Crystal record: Mg2NaAlSe4 (I-42m)

Mg2NaAlSe4 was modelled from Mg2AgAlSe4 (I-42m) by replacing Ag by Na.

How was it computed?
PBEsol: plane-wave DFT (VASP), gave the structure
HSE06: hybrid DFT (VASP), relaxed for itself
MACE-MPA-0+D3(BJ): machine-learned potential, relaxed for itself

Computing times, on virtual CPUs of a shared Intel Xeon server
Method | k-points | One run
PBEsol (VASP) | 6×6×6 | not given
r2SCAN (GPAW) | 6×6×6 | 3.7 min on 4 CPUs
PBE0 (VASP) | 3×3×3 | not given
HSE06 (VASP) | 3×3×3 | not given
MACE-MPA-0+D3(BJ) | n/a | under 1 s on 1 CPU
One run is the wall time to compute the 8-atom cell from scratch, at fixed geometry with those k-points, plus any analysis of its bands, orbitals and charges, which differs between methods. Semilocal runs correct the energies, forces and stresses of PBE0 (VASP) and HSE06 (VASP) for a coarse k-mesh, and a single run's time leaves them out.

The HSE06 k-mesh is coarse, which can put its gap about 0.05 eV off.

Where are the atoms?
data_Mg2NaAlSe4
_symmetry_space_group_name_H-M 'I-42m'
_symmetry_Int_Tables_number 121
_cell_length_a 6.294
_cell_length_b 6.294
_cell_length_c 10.566
_cell_angle_alpha 90
_cell_angle_beta 90
_cell_angle_gamma 90
loop_
_atom_site_label
_atom_site_fract_x
_atom_site_fract_y
_atom_site_fract_z
Mg1 0 0.5 0.25
Al1 0 0 0.5
Se1 0.2786 0.2786 0.1277
Na1 0 0 0

Na has 4 Se at 2.82 Å; Mg has 4 Se at 2.59 Å; Al has 4 Se at 2.39 Å.

What does the calculation predict?
Property | PBEsol | HSE06 | MACE-MPA-0+D3(BJ)
Band gap (eV) | 2.42 | 3.56 | n/a
Formation energy (eV/atom) | −1.094 | −1.290 | −1.130
Volume per atom (Å³) | 26.16 | 26.38 | 24.95
Mean static permittivity | 7.4 | n/a | n/a
Bulk modulus (GPa) | 39 | n/a | n/a
Harmonic-mean electron mass (m_e) | 0.197 | 0.216 | n/a

In PBEsol the gap is direct; the valence edge is mainly Se p; the conduction edge is mainly Se s and Mg s.

What is known of its stability?
At 0 K, PBEsol finds no imaginary vibration at the zone centre, though MACE-MPA-0+D3(BJ) finds almost no stiffness against one strain.